Relaxed structures: MnFe2Co2

Films of MnFe2Co2 with (001) faces were cut to different thicknesses. Each has the bulk's composition, and bare surfaces. Indices refer to the conventional cell of the ordered crystal (C2/m). On the tetragonal axes of the simpler crystal in which Fe and Co aren't told apart, (001) is of the type {110}. The in-plane lattice was held at the bulk's, and all atoms relaxed.

MnFe2Co2 (C2/m), spin-polarized, relaxed in PBEsol (Quantum ESPRESSO):
{"group": "C2/m", "cell": {"a": 8.87, "b": 2.784, "c": 6.264, "beta": 134.66}, "sites": [["Co", "4i", 0.0994, 0, 0.4007], ["Fe", "4i", 0.198, 0.5, 0.7979], ["Mn", "2b", 0, 0.5, 0]]}

The (001) surface of MnFe2Co2 (C2/m), 4.4 Å film, spin-polarized, relaxed in PBEsol (Quantum ESPRESSO):
5
Lattice="4.6483 0.0021 0 -0.8349 2.6558 0 0 0 16.5446" pbc="T T F"
Co 3.402 1.069 6.629
Fe 1.286 1.863 7.338
Mn 3.773 2.645 8.272
Fe 2.448 0.769 9.207
Co 0.332 1.563 9.916

The (001) surface of MnFe2Co2 (C2/m), 8.9 Å film, spin-polarized, relaxed in PBEsol (Quantum ESPRESSO):
10
Lattice="4.6483 0.0021 0 -0.8349 2.6558 0 0 0 20.9844" pbc="T T F"
Co 3.442 1.082 6.622
Fe 1.299 1.868 7.303
Mn 3.805 2.655 8.276
Fe 2.477 0.779 9.15
Co 0.386 1.581 10.057
Co 2.89 2.367 10.927
Fe 1.634 0.514 11.835
Mn 4.119 1.295 12.709
Fe 1.977 2.08 13.682
Co 0.668 0.21 14.363

The (001) surface of MnFe2Co2 (C2/m), 13.3 Å film, spin-polarized, relaxed in PBEsol (Quantum ESPRESSO):
15
Lattice="4.6483 0.0021 0 -0.8349 2.6558 0 0 0 25.4242" pbc="T T F"
Co 3.431 1.079 6.616
Fe 1.287 1.864 7.296
Mn 3.794 2.652 8.269
Fe 2.472 0.777 9.144
Co 0.375 1.577 10.045
Co 2.885 2.366 10.925
Fe 1.628 0.512 11.813
Mn 4.151 1.305 12.712
Fe 2.026 2.096 13.611
Co 0.769 0.242 14.499
Co 3.278 1.031 15.379
Fe 1.181 1.83 16.28
Mn 3.672 2.614 17.155
Fe 2.366 0.744 18.128
Co 0.222 1.529 18.808
